Relaxed structures: HgTl2PbCl4

Biaxial strain was applied to HgTl2PbCl4 in the (100) plane. Positive strain is tensile. Indices refer to the conventional cell of the ordered crystal (C2/m). The atoms and the rest of the lattice relaxed, so that the only stress is the imposed one.

HgTl2PbCl4 (C2/m), relaxed in r2SCAN+SOC:
{"group": "C2/m", "cell": {"a": 13.418, "b": 4.365, "c": 9.016, "beta": 111.27}, "sites": [["Cl", "4i", 0.1242, 0.5, 0.9377], ["Cl", "4i", 0.1513, 0, 0.3224], ["Hg", "2d", 0, 0.5, 0.5], ["Pb", "2a", 0, 0, 0], ["Tl", "4i", 0.1964, 0, 0.7024]]}

HgTl2PbCl4 (C2/m), -1% biaxial strain in the (100) plane, relaxed in r2SCAN:
{"group": "C2/m", "cell": {"a": 13.758, "b": 4.327, "c": 8.914, "beta": 110.88}, "sites": [["Cl", "4i", 0.123, 0.5, 0.9371], ["Cl", "4i", 0.1502, 0, 0.322], ["Hg", "2d", 0, 0.5, 0.5], ["Pb", "2a", 0, 0, 0], ["Tl", "4i", 0.199, 0, 0.7041]]}

HgTl2PbCl4 (C2/m), -1% biaxial strain in the (100) plane, relaxed in PBEsol:
{"group": "C2/m", "cell": {"a": 13.402, "b": 4.267, "c": 8.803, "beta": 111.02}, "sites": [["Cl", "4i", 0.1251, 0.5, 0.9361], ["Cl", "4i", 0.1515, 0, 0.3242], ["Hg", "2d", 0, 0.5, 0.5], ["Pb", "2a", 0, 0, 0], ["Tl", "4i", 0.1958, 0, 0.7017]]}

HgTl2PbCl4 (C2/m), -1% biaxial strain in the (100) plane, relaxed in r2SCAN+SOC:
{"group": "C2/m", "cell": {"a": 13.627, "b": 4.321, "c": 8.926, "beta": 111.09}, "sites": [["Cl", "4i", 0.1239, 0.5, 0.9373], ["Cl", "4i", 0.1513, 0, 0.3226], ["Hg", "2d", 0, 0.5, 0.5], ["Pb", "2a", 0, 0, 0], ["Tl", "4i", 0.1969, 0, 0.7024]]}

HgTl2PbCl4 (C2/m), -2% biaxial strain in the (100) plane, relaxed in r2SCAN:
{"group": "C2/m", "cell": {"a": 13.969, "b": 4.284, "c": 8.824, "beta": 110.72}, "sites": [["Cl", "4i", 0.1225, 0.5, 0.9366], ["Cl", "4i", 0.1502, 0, 0.3222], ["Hg", "2d", 0, 0.5, 0.5], ["Pb", "2a", 0, 0, 0], ["Tl", "4i", 0.1996, 0, 0.7043]]}

HgTl2PbCl4 (C2/m), -2% biaxial strain in the (100) plane, relaxed in PBEsol:
{"group": "C2/m", "cell": {"a": 13.607, "b": 4.224, "c": 8.714, "beta": 110.81}, "sites": [["Cl", "4i", 0.1247, 0.5, 0.9358], ["Cl", "4i", 0.1515, 0, 0.3241], ["Hg", "2d", 0, 0.5, 0.5], ["Pb", "2a", 0, 0, 0], ["Tl", "4i", 0.1964, 0, 0.7019]]}

HgTl2PbCl4 (C2/m), -2% biaxial strain in the (100) plane, relaxed in r2SCAN+SOC:
{"group": "C2/m", "cell": {"a": 13.838, "b": 4.277, "c": 8.836, "beta": 110.91}, "sites": [["Cl", "4i", 0.1235, 0.5, 0.937], ["Cl", "4i", 0.1513, 0, 0.3227], ["Hg", "2d", 0, 0.5, 0.5], ["Pb", "2a", 0, 0, 0], ["Tl", "4i", 0.1976, 0, 0.7026]]}

HgTl2PbCl4 (C2/m), -3% biaxial strain in the (100) plane, relaxed in r2SCAN:
{"group": "C2/m", "cell": {"a": 14.184, "b": 4.24, "c": 8.734, "beta": 110.56}, "sites": [["Cl", "4i", 0.122, 0.5, 0.9361], ["Cl", "4i", 0.1502, 0, 0.3222], ["Hg", "2d", 0, 0.5, 0.5], ["Pb", "2a", 0, 0, 0], ["Tl", "4i", 0.2003, 0, 0.7047]]}

HgTl2PbCl4 (C2/m), -3% biaxial strain in the (100) plane, relaxed in PBEsol:
{"group": "C2/m", "cell": {"a": 13.822, "b": 4.181, "c": 8.626, "beta": 110.62}, "sites": [["Cl", "4i", 0.1243, 0.5, 0.9354], ["Cl", "4i", 0.1514, 0, 0.3239], ["Hg", "2d", 0, 0.5, 0.5], ["Pb", "2a", 0, 0, 0], ["Tl", "4i", 0.1972, 0, 0.7024]]}

HgTl2PbCl4 (C2/m), -3% biaxial strain in the (100) plane, relaxed in r2SCAN+SOC:
{"group": "C2/m", "cell": {"a": 14.054, "b": 4.234, "c": 8.746, "beta": 110.74}, "sites": [["Cl", "4i", 0.123, 0.5, 0.9365], ["Cl", "4i", 0.1512, 0, 0.3227], ["Hg", "2d", 0, 0.5, 0.5], ["Pb", "2a", 0, 0, 0], ["Tl", "4i", 0.1983, 0, 0.703]]}

HgTl2PbCl4 (C2/m), -3% biaxial strain in the (100) plane, other dimensions held, relaxed in r2SCAN:
{"group": "C2/m", "cell": {"a": 13.501, "b": 4.24, "c": 8.734, "beta": 110.48}, "sites": [["Cl", "4i", 0.1267, 0.5, 0.9374], ["Cl", "4i", 0.1497, 0, 0.3244], ["Hg", "2d", 0, 0.5, 0.5], ["Pb", "2a", 0, 0, 0], ["Tl", "4i", 0.195, 0, 0.7022]]}

HgTl2PbCl4 (C2/m), -3% biaxial strain in the (100) plane, other dimensions held, relaxed in PBEsol:
{"group": "C2/m", "cell": {"a": 13.148, "b": 4.181, "c": 8.625, "beta": 110.65}, "sites": [["Cl", "4i", 0.1289, 0.5, 0.9367], ["Cl", "4i", 0.151, 0, 0.3266], ["Hg", "2d", 0, 0.5, 0.5], ["Pb", "2a", 0, 0, 0], ["Tl", "4i", 0.1921, 0, 0.7004]]}

HgTl2PbCl4 (C2/m), -3% biaxial strain in the (100) plane, other dimensions held, relaxed in r2SCAN+SOC:
{"group": "C2/m", "cell": {"a": 13.371, "b": 4.234, "c": 8.745, "beta": 110.71}, "sites": [["Cl", "4i", 0.1275, 0.5, 0.9376], ["Cl", "4i", 0.1509, 0, 0.325], ["Hg", "2d", 0, 0.5, 0.5], ["Pb", "2a", 0, 0, 0], ["Tl", "4i", 0.1927, 0, 0.7005]]}
